Relaxed structures: HfZrTi3N5

The amount of C in HfZrTi3N5 was varied, by putting it in place of one N atom (site 3 of 5) in cells of 40 and 10 atoms. In each cell the atoms and the lattice relaxed.

HfZrTi3N5 (R3m), relaxed in r2SCAN+SOC:
{"group": "R3m", "cell": {"a": 3.092, "c": 37.831}, "sites": [["Hf", "3a", 0, 0, 0.9971], ["N", "3a", 0, 0, 0.1059], ["N", "3a", 0, 0, 0.2958], ["N", "3a", 0, 0, 0.502], ["N", "3a", 0, 0, 0.6981], ["N", "3a", 0, 0, 0.8985], ["Ti", "3a", 0, 0, 0.2005], ["Ti", "3a", 0, 0, 0.5963], ["Ti", "3a", 0, 0, 0.8033], ["Zr", "3a", 0, 0, 0.4026]]}

HfZrTi3N5 (R3m), relaxed in HSE06:
{"group": "R3m", "cell": {"a": 3.076, "c": 37.663}, "sites": [["Hf", "3a", 0, 0, 0.9971], ["N", "3a", 0, 0, 0.1063], ["N", "3a", 0, 0, 0.2954], ["N", "3a", 0, 0, 0.5019], ["N", "3a", 0, 0, 0.6984], ["N", "3a", 0, 0, 0.8983], ["Ti", "3a", 0, 0, 0.2007], ["Ti", "3a", 0, 0, 0.596], ["Ti", "3a", 0, 0, 0.8033], ["Zr", "3a", 0, 0, 0.4027]]}

HfZrTi3N5 (R3m), relaxed in HSE03:
{"group": "R3m", "cell": {"a": 3.078, "c": 37.682}, "sites": [["Hf", "3a", 0, 0, 0.9971], ["N", "3a", 0, 0, 0.1062], ["N", "3a", 0, 0, 0.2953], ["N", "3a", 0, 0, 0.5019], ["N", "3a", 0, 0, 0.6984], ["N", "3a", 0, 0, 0.8983], ["Ti", "3a", 0, 0, 0.2006], ["Ti", "3a", 0, 0, 0.596], ["Ti", "3a", 0, 0, 0.8033], ["Zr", "3a", 0, 0, 0.4027]]}

C substituting for N (site 3 of 5) in HfZrTi3N5 (R3m), 5% C, relaxed in r2SCAN:
{"group": "R3m", "cell": {"a": 6.19, "c": 37.888}, "sites": [["C", "3a", 0, 0, 0.0019], ["Hf", "3a", 0, 0, 0.4971], ["Hf", "9b", 0.1667, 0.3334, 0.8305], ["N", "3a", 0, 0, 0.1981], ["N", "3a", 0, 0, 0.399], ["N", "3a", 0, 0, 0.6052], ["N", "3a", 0, 0, 0.7959], ["N", "9b", 0, 0.5, 0.0019], ["N", "9b", 0.0004, 0.5002, 0.1982], ["N", "9b", 0.001, 0.5005, 0.3987], ["N", "9b", 0.1667, 0.3334, 0.1291], ["N", "9b", 0.1671, 0.3341, 0.9389], ["Ti", "3a", 0, 0, 0.0964], ["Ti", "3a", 0, 0, 0.3031], ["Ti", "3a", 0, 0, 0.7007], ["Ti", "9b", 0.0036, 0.5018, 0.7003], ["Ti", "9b", 0.1673, 0.3345, 0.4298], ["Ti", "9b", 0.1686, 0.3373, 0.6369], ["Zr", "3a", 0, 0, 0.9025], ["Zr", "9b", 0.001, 0.5005, 0.9024]]}

C substituting for N (site 3 of 5) in HfZrTi3N5 (R3m), 5% C, relaxed in PBEsol:
{"group": "R3m", "cell": {"a": 6.148, "c": 37.625}, "sites": [["C", "3a", 0, 0, 0.5019], ["Hf", "3a", 0, 0, 0.9971], ["Hf", "9b", 0.1667, 0.3334, 0.3305], ["N", "3a", 0, 0, 0.1053], ["N", "3a", 0, 0, 0.2955], ["N", "3a", 0, 0, 0.6984], ["N", "3a", 0, 0, 0.8989], ["N", "9b", 0.0001, 0.5, 0.502], ["N", "9b", 0.0002, 0.5001, 0.6985], ["N", "9b", 0.0009, 0.5005, 0.8986], ["N", "9b", 0.1667, 0.3334, 0.6287], ["N", "9b", 0.1671, 0.3342, 0.439], ["Ti", "3a", 0, 0, 0.2005], ["Ti", "3a", 0, 0, 0.5964], ["Ti", "3a", 0, 0, 0.8033], ["Ti", "9b", 0.0026, 0.5013, 0.2003], ["Ti", "9b", 0.1671, 0.3343, 0.9298], ["Ti", "9b", 0.1681, 0.3362, 0.1369], ["Zr", "3a", 0, 0, 0.4025], ["Zr", "9b", 0.0006, 0.5003, 0.4024]]}

C substituting for N (site 3 of 5) in HfZrTi3N5 (R3m), 5% C, relaxed in r2SCAN+SOC:
{"group": "R3m", "cell": {"a": 6.189, "c": 37.885}, "sites": [["C", "3a", 0, 0, 0.0019], ["Hf", "3a", 0, 0, 0.4971], ["Hf", "9b", 0.1667, 0.3334, 0.8305], ["N", "3a", 0, 0, 0.198], ["N", "3a", 0, 0, 0.399], ["N", "3a", 0, 0, 0.6052], ["N", "3a", 0, 0, 0.7959], ["N", "9b", 0, 0.5, 0.0019], ["N", "9b", 0.0004, 0.5002, 0.1981], ["N", "9b", 0.001, 0.5005, 0.3987], ["N", "9b", 0.1667, 0.3334, 0.1292], ["N", "9b", 0.1671, 0.3341, 0.9389], ["Ti", "3a", 0, 0, 0.0964], ["Ti", "3a", 0, 0, 0.3031], ["Ti", "3a", 0, 0, 0.7007], ["Ti", "9b", 0.0037, 0.5018, 0.7003], ["Ti", "9b", 0.1673, 0.3345, 0.4298], ["Ti", "9b", 0.1686, 0.3373, 0.6368], ["Zr", "3a", 0, 0, 0.9025], ["Zr", "9b", 0.001, 0.5005, 0.9024]]}

C substituting for N (site 3 of 5) in HfZrTi3N5 (R3m), 5% C, relaxed in HSE06:
{"group": "R3m", "cell": {"a": 6.157, "c": 37.717}, "sites": [["C", "3a", 0, 0, 0.9981], ["Hf", "3a", 0, 0, 0.5029], ["Hf", "9b", 0, 0.5, 0.5028], ["N", "3a", 0, 0, 0.2046], ["N", "3a", 0, 0, 0.3945], ["N", "3a", 0, 0, 0.6011], ["N", "3a", 0, 0, 0.8017], ["N", "9b", 0.0001, 0.5, 0.2047], ["N", "9b", 0.0008, 0.5004, 0.3941], ["N", "9b", 0.1667, 0.3335, 0.3314], ["N", "9b", 0.1669, 0.3338, 0.1349], ["N", "9b", 0.1671, 0.3342, 0.9348], ["Ti", "3a", 0, 0, 0.2991], ["Ti", "3a", 0, 0, 0.6971], ["Ti", "3a", 0, 0, 0.9038], ["Ti", "9b", 0.0021, 0.5011, 0.9037], ["Ti", "9b", 0.0044, 0.5022, 0.6964], ["Ti", "9b", 0.1688, 0.3375, 0.633], ["Zr", "3a", 0, 0, 0.0974], ["Zr", "9b", 0.1673, 0.3346, 0.4308]]}

C substituting for N (site 3 of 5) in HfZrTi3N5 (R3m), 5% C, relaxed in HSE03:
{"group": "R3m", "cell": {"a": 6.161, "c": 37.733}, "sites": [["C", "3a", 0, 0, 0.0019], ["Hf", "3a", 0, 0, 0.4971], ["Hf", "9b", 0.1667, 0.3334, 0.8305], ["N", "3a", 0, 0, 0.1984], ["N", "3a", 0, 0, 0.3989], ["N", "3a", 0, 0, 0.6055], ["N", "3a", 0, 0, 0.7954], ["N", "9b", 0.0001, 0.5001, 0.0019], ["N", "9b", 0.0004, 0.5002, 0.1985], ["N", "9b", 0.0009, 0.5005, 0.3986], ["N", "9b", 0.1667, 0.3334, 0.1287], ["N", "9b", 0.1671, 0.3342, 0.9392], ["Ti", "3a", 0, 0, 0.0963], ["Ti", "3a", 0, 0, 0.303], ["Ti", "3a", 0, 0, 0.7008], ["Ti", "9b", 0.0039, 0.502, 0.7003], ["Ti", "9b", 0.1675, 0.335, 0.4297], ["Ti", "9b", 0.1687, 0.3375, 0.6369], ["Zr", "3a", 0, 0, 0.9026], ["Zr", "9b", 0.001, 0.5005, 0.9025]]}

C substituting for N (site 3 of 5) in HfZrTi3N5 (R3m), 20% C, relaxed in r2SCAN:
10
Lattice="-3.1053 0 0 1.5527 2.6893 0 1.5527 -0.8964 -12.6723" pbc="T T T"
Hf 0 1.793 -12.567
N 0 0 -11.253
Ti 1.553 0.896 -10.022
N 0 1.793 -8.863
Ti 0 0 -7.613
C 1.553 0.896 -6.405
Ti 0 1.793 -5.207
N 0 0 -3.958
Zr -1.553 0.896 -2.609
N 0 1.793 -1.201

C substituting for N (site 3 of 5) in HfZrTi3N5 (R3m), 20% C, relaxed in PBEsol:
10
Lattice="-3.0839 0 0 1.5419 2.6707 0 1.5419 -0.8902 -12.5834" pbc="T T T"
Hf 0 1.78 -12.478
N 0 0 -11.159
Ti 1.542 0.89 -9.951
N 0 1.78 -8.792
Ti 0 0 -7.564
C 1.542 0.89 -6.362
Ti 0 1.78 -5.166
N 0 0 -3.942
Zr -1.542 0.89 -2.593
N 0 1.78 -1.203

C substituting for N (site 3 of 5) in HfZrTi3N5 (R3m), 20% C, relaxed in r2SCAN+SOC:
10
Lattice="-3.1049 0 0 1.5524 2.6889 0 1.5524 -0.8963 -12.6719" pbc="T T T"
Hf 0 1.793 -12.567
N 0 0 -11.254
Ti 1.552 0.896 -10.022
N 0 1.793 -8.863
Ti 0 0 -7.613
C 1.552 0.896 -6.405
Ti 0 1.793 -5.206
N 0 0 -3.958
Zr -1.552 0.896 -2.608
N 0 1.793 -1.2

C substituting for N (site 3 of 5) in HfZrTi3N5 (R3m), 20% C, relaxed in HSE06:
10
Lattice="-3.0879 0 0 1.5439 2.6742 0 1.5439 -0.8914 -12.624" pbc="T T T"
Hf 0 1.783 -12.519
N 0 0 -11.19
Ti 1.544 0.891 -9.983
N 0 1.783 -8.823
Ti 0 0 -7.581
C 1.544 0.891 -6.382
Ti 0 1.783 -5.186
N 0 0 -3.954
Zr -1.544 0.891 -2.604
N 0 1.783 -1.21

C substituting for N (site 3 of 5) in HfZrTi3N5 (R3m), 20% C, relaxed in HSE03:
10
Lattice="-3.0895 0 0 1.5447 2.6756 0 1.5447 -0.8919 -12.6317" pbc="T T T"
Hf 0 1.784 -12.527
N 0 0 -11.198
Ti 1.545 0.892 -9.99
N 0 1.784 -8.828
Ti 0 0 -7.585
C 1.545 0.892 -6.386
Ti 0 1.784 -5.189
N 0 0 -3.956
Zr -1.545 0.892 -2.606
N 0 1.784 -1.211
